AlIn3S4 (C2/m)

This crystal was modelled from InS (P21/c) by replacing 25% of the In by Al in an ordered pattern, then rearranging the Al and In atoms into a pattern of space group Cm.

How was it computed?
Structure relaxed by PBEsol in the program VASP. Also run on that structure: the hybrid HSE06 (VASP) and r2SCAN (VASP).

Computing times, on virtual CPUs of a shared Intel Xeon server
Method | k-points | One run
PBEsol (VASP) | 5×5×5 | 3 min on 8 CPUs
r2SCAN (VASP) | 5×5×5 | 6.3 min on 4 CPUs
HSE06 (VASP) | 3×3×3 | 12 min on 16 CPUs
One run is the wall time to compute the 16-atom cell from scratch, at fixed geometry with those k-points, plus any analysis of its bands, orbitals and charges, which differs between methods.

The formation energy's elemental references include the S8 molecule.

Where are the atoms?
The crystal is monoclinic (C2/m). Its primitive cell in POSCAR format:
AlIn3S4
1.0
-3.9544 0.0065 -4.3825
-3.7945 -0.0065 4.5216
3.8742 10.4429 -0.0836
S Al In
8 2 6
Direct
0.3191 0.34 0.6591
0.8244 0.8333 0.6578
0.6756 0.6667 0.3422
0.1809 0.16 0.3409
0.6018 0.0622 0.148
0.0858 0.5462 0.148
0.4142 0.9538 0.852
0.8982 0.4378 0.852
0.9857 0.1517 0.1373
0.5143 0.3483 0.8627
0.5093 0.5912 0.1005
0.9907 0.9088 0.8995
0.8679 0.2458 0.6215
0.3757 0.7535 0.6215
0.1243 0.7465 0.3785
0.632 0.2542 0.3785

What does the calculation predict?
Property | Method and value
Band gap (eV) | PBEsol gives 1.31, HSE06 gives 2.16, r2SCAN gives 1.78
Formation energy (eV/atom) | PBEsol gives −0.616
Volume per atom (Å³) | PBEsol gives 22.52
Harmonic-mean electron mass (m_e) | PBEsol gives 0.319
Harmonic-mean hole mass (m_e) | PBEsol gives 0.41

In PBEsol the gap is indirect; the valence edge is mainly S p; the conduction edge is mainly In s and S p. The machine-learned potential PET-OMat-S has no result, as it relaxes the crystal to another structure.